KAlHf2O6 (Fm-3m)

This crystal was derived from KLaHf2O6 (Fm-3m) by replacing La by Al.

The geometry is from PBE (our DFT code, 420 eV cutoff) under symmetry constraints. Single-point runs followed with r2SCAN (VASP). Values from the machine-learned potential MACE-MPA-0 follow a separate relaxation.

Computing times, on virtual CPUs of a shared Intel Xeon (Granite Rapids) server
Method | k-points | One run
PBE (our DFT code) | 7×7×7 | 25 s on 1 CPU
r2SCAN (VASP) | 7×7×7 | not given
MACE-MPA-0 | n/a | 1.3 s on 1 CPU
One run is the wall time to compute the 10-atom cell from scratch, at fixed geometry with those k-points, plus any analysis of its bands, orbitals and charges, which differs between methods.

A machine-learned potential finds that this structure, once disturbed, distorts and gains at least 608 meV per atom. The density of states is a broadened average over interpolated bands, and can be 20% or more from the value at the Fermi level itself.

data_KAlHf2O6
_symmetry_space_group_name_H-M 'Fm-3m'
_symmetry_Int_Tables_number 225
_cell_length_a 8.252
_cell_length_b 8.252
_cell_length_c 8.252
_cell_angle_alpha 90
_cell_angle_beta 90
_cell_angle_gamma 90
loop_
_atom_site_label
_atom_site_fract_x
_atom_site_fract_y
_atom_site_fract_z
O1 0 0.25 0.25
K1 0 0 0
Al1 0 0 0.5
Hf1 0.25 0.25 0.25

Property | PBE | MACE-MPA-0 | r2SCAN
Formation energy (eV/atom) | −2.270 | −2.529 | n/a
Volume per atom (Å³) | 14.05 | 14.06 | n/a
Bulk modulus (GPa) | 148 | 144 | n/a
Density of states at E_F (states/eV per atom) | 0.49 | n/a | 0.39
Shear modulus (GPa) | 69 | 66 | n/a
Debye temperature from elasticity (K) | 463 | 454 | n/a
Highest phonon at Γ (cm⁻¹) | 849 | 844 | n/a

It has no band gap in PBE, and the states at the Fermi level are mainly O p.

At 0 K, PBE finds it unstable, with imaginary vibration at the zone centre (down to 313i cm⁻¹).